Relaxed structures: Ca5Au4In

Films of Ca5Au4In were cut with (110) or (101) faces. Each has the bulk's composition, and bare surfaces. Indices refer to the conventional cell of the ordered crystal (P4/mmm). The in-plane lattice was held at the bulk's, and all atoms relaxed.

Ca5Au4In (P4/mmm), relaxed in r2SCAN (VASP):
{"group": "P4/mmm", "cell": {"a": 3.592, "c": 18.948}, "sites": [["Au", "2h", 0.5, 0.5, 0.0953], ["Au", "2h", 0.5, 0.5, 0.2893], ["Ca", "1a", 0, 0, 0], ["Ca", "2g", 0, 0, 0.1926], ["Ca", "2g", 0, 0, 0.3841], ["In", "1d", 0.5, 0.5, 0.5]]}

The (110) surface of Ca5Au4In (P4/mmm), 10.1 Å film, relaxed in PBEsol (our DFT code):
40
Lattice="18.6998 0 0 0 5.0234 0 0 0 20.5876" pbc="T T F"
Ca 7.279 2.512 6.303
Ca 11.421 2.512 6.303
Ca 0 2.512 6.449
Ca 3.643 2.512 6.455
Ca 15.057 2.512 6.455
In 9.35 0 6.604
Au 1.82 0 6.84
Au 5.479 0 6.796
Au 13.221 0 6.796
Au 16.88 0 6.84
Au 1.822 2.512 8.832
Au 5.533 2.512 8.802
In 9.35 2.512 8.784
Au 13.167 2.512 8.802
Au 16.878 2.512 8.832
Ca 0 0 9.137
Ca 3.661 0 9.13
Ca 7.265 0 9.096
Ca 11.434 0 9.096
Ca 15.038 0 9.13
Ca 0 2.512 11.45
Ca 3.661 2.512 11.458
Ca 7.265 2.512 11.491
Ca 11.434 2.512 11.491
Ca 15.038 2.512 11.458
Au 1.822 0 11.756
Au 5.533 0 11.786
In 9.35 0 11.804
Au 13.167 0 11.786
Au 16.878 0 11.756
Au 1.82 2.512 13.748
Au 16.88 2.512 13.748
Au 5.479 2.512 13.792
Au 13.221 2.512 13.792
In 9.35 2.512 13.984
Ca 0 0 14.138
Ca 3.643 0 14.133
Ca 15.057 0 14.133
Ca 7.279 0 14.284
Ca 11.421 0 14.284

The (110) surface of Ca5Au4In (P4/mmm), 10.1 Å film, relaxed in r2SCAN (VASP):
40
Lattice="18.9459 0 0 0 5.0799 0 0 0 20.5876" pbc="T T F"
Ca 7.375 2.54 6.28
Ca 11.571 2.54 6.28
Ca 0 2.54 6.421
Ca 3.684 2.54 6.447
Ca 15.262 2.54 6.447
In 9.473 0 6.549
Au 5.533 0 6.743
Au 13.413 0 6.743
Au 1.84 0 6.779
Au 17.106 0 6.779
Au 1.834 2.54 8.847
Au 5.592 2.54 8.832
In 9.473 2.54 8.76
Au 13.354 2.54 8.832
Au 17.112 2.54 8.847
Ca 0 0 9.11
Ca 3.698 0 9.109
Ca 7.363 0 9.07
Ca 11.583 0 9.07
Ca 15.248 0 9.109
Ca 0 2.54 11.478
Ca 3.698 2.54 11.478
Ca 7.363 2.54 11.518
Ca 11.583 2.54 11.518
Ca 15.248 2.54 11.478
Au 1.834 0 11.741
Au 17.112 0 11.741
Au 5.592 0 11.755
In 9.473 0 11.827
Au 13.354 0 11.755
Au 1.84 2.54 13.809
Au 5.533 2.54 13.844
Au 13.413 2.54 13.844
Au 17.106 2.54 13.809
In 9.473 2.54 14.038
Ca 3.684 0 14.14
Ca 15.262 0 14.14
Ca 0 0 14.167
Ca 7.375 0 14.308
Ca 11.571 0 14.308

The (101) surface of Ca5Au4In (P4/mmm), 10.5 Å film, relaxed in PBEsol (our DFT code):
30
Lattice="19.034 0 0 0 3.5521 0 0 0 22.8575" pbc="T T F"
Ca 11.063 0 6.531
Au 1.47 1.776 6.863
Ca 14.707 0 7.352
Au 5.349 1.776 7.484
In 8.463 1.776 7.646
Ca 18.454 0 8.01
Au 12.542 1.776 8.449
Ca 3.059 0 8.598
Au 16.27 1.776 9.233
Ca 6.419 0 9.452
Ca 10.492 0 9.95
Au 0.86 1.776 10.084
Ca 14.062 0 10.675
Au 4.321 1.776 10.847
Ca 17.66 0 11.429
In 8.143 1.776 11.429
Au 11.966 1.776 12.01
Ca 2.225 0 12.182
Au 15.427 1.776 12.774
Ca 5.795 0 12.907
Ca 9.868 0 13.405
Au 0.016 1.776 13.624
Ca 13.228 0 14.259
Au 3.745 1.776 14.409
Ca 16.867 0 14.848
In 7.824 1.776 15.211
Au 10.938 1.776 15.374
Ca 1.58 0 15.505
Au 14.817 1.776 15.995
Ca 5.224 0 16.326
